Relaxed structures: MnCoPdNi

Biaxial strain was applied to MnCoPdNi in the (010) plane. Positive strain is tensile. Indices refer to the conventional cell of the ordered crystal (Pmm2). The atoms and the rest of the lattice relaxed, so that the only stress is the imposed one.

MnCoPdNi (Pmm2), spin-polarized, relaxed in PBE (SIESTA):
{"group": "Pmm2", "cell": {"a": 2.683, "b": 3.587, "c": 5.326}, "sites": [["Co", "1a", 0, 0, 0.5236], ["Mn", "1a", 0, 0, 0.9845], ["Ni", "1d", 0.5, 0.5, 0.7373], ["Pd", "1d", 0.5, 0.5, 0.2546]]}

MnCoPdNi (Pmm2), -1% biaxial strain in the (010) plane, spin-polarized, relaxed in PBEsol (VASP):
{"group": "Pmm2", "cell": {"a": 2.603, "b": 3.604, "c": 5.147}, "sites": [["Co", "1a", 0, 0, 0.5188], ["Mn", "1a", 0, 0, 0.9852], ["Ni", "1d", 0.5, 0.5, 0.7414], ["Pd", "1d", 0.5, 0.5, 0.2546]]}

MnCoPdNi (Pmm2), -1% biaxial strain in the (010) plane, spin-polarized, relaxed in PBE (SIESTA):
{"group": "Pmm2", "cell": {"a": 2.657, "b": 3.635, "c": 5.273}, "sites": [["Co", "1a", 0, 0, 0.5221], ["Mn", "1a", 0, 0, 0.9855], ["Ni", "1d", 0.5, 0.5, 0.7382], ["Pd", "1d", 0.5, 0.5, 0.2542]]}

MnCoPdNi (Pmm2), +1% biaxial strain in the (010) plane, spin-polarized, relaxed in PBEsol (VASP):
{"group": "Pmm2", "cell": {"a": 2.656, "b": 3.519, "c": 5.251}, "sites": [["Co", "1a", 0, 0, 0.5221], ["Mn", "1a", 0, 0, 0.9833], ["Ni", "1d", 0.5, 0.5, 0.7395], ["Pd", "1d", 0.5, 0.5, 0.2551]]}

MnCoPdNi (Pmm2), +1% biaxial strain in the (010) plane, spin-polarized, relaxed in PBE (SIESTA):
{"group": "Pmm2", "cell": {"a": 2.71, "b": 3.541, "c": 5.379}, "sites": [["Co", "1a", 0, 0, 0.5253], ["Mn", "1a", 0, 0, 0.9838], ["Ni", "1d", 0.5, 0.5, 0.7361], ["Pd", "1d", 0.5, 0.5, 0.2548]]}

MnCoPdNi (Pmm2), +2% biaxial strain in the (010) plane, spin-polarized, relaxed in PBEsol (VASP):
{"group": "Pmm2", "cell": {"a": 2.682, "b": 3.475, "c": 5.303}, "sites": [["Co", "1a", 0, 0, 0.5237], ["Mn", "1a", 0, 0, 0.9824], ["Ni", "1d", 0.5, 0.5, 0.7385], ["Pd", "1d", 0.5, 0.5, 0.2554]]}

MnCoPdNi (Pmm2), +2% biaxial strain in the (010) plane, spin-polarized, relaxed in PBE (SIESTA):
{"group": "Pmm2", "cell": {"a": 2.737, "b": 3.492, "c": 5.432}, "sites": [["Co", "1a", 0, 0, 0.5264], ["Mn", "1a", 0, 0, 0.9831], ["Ni", "1d", 0.5, 0.5, 0.7353], ["Pd", "1d", 0.5, 0.5, 0.2552]]}

MnCoPdNi (Pmm2), +2% biaxial strain in the (010) plane, other dimensions held, spin-polarized, relaxed in PBEsol (VASP):
{"group": "Pmm2", "cell": {"a": 2.682, "b": 3.562, "c": 5.303}, "sites": [["Co", "1a", 0, 0, 0.5227], ["Mn", "1a", 0, 0, 0.9836], ["Ni", "1d", 0.5, 0.5, 0.7384], ["Pd", "1d", 0.5, 0.5, 0.2552]]}

MnCoPdNi (Pmm2), +2% biaxial strain in the (010) plane, other dimensions held, spin-polarized, relaxed in PBE (SIESTA):
{"group": "Pmm2", "cell": {"a": 2.737, "b": 3.587, "c": 5.432}, "sites": [["Co", "1a", 0, 0, 0.5251], ["Mn", "1a", 0, 0, 0.9839], ["Ni", "1d", 0.5, 0.5, 0.7356], ["Pd", "1d", 0.5, 0.5, 0.2553]]}
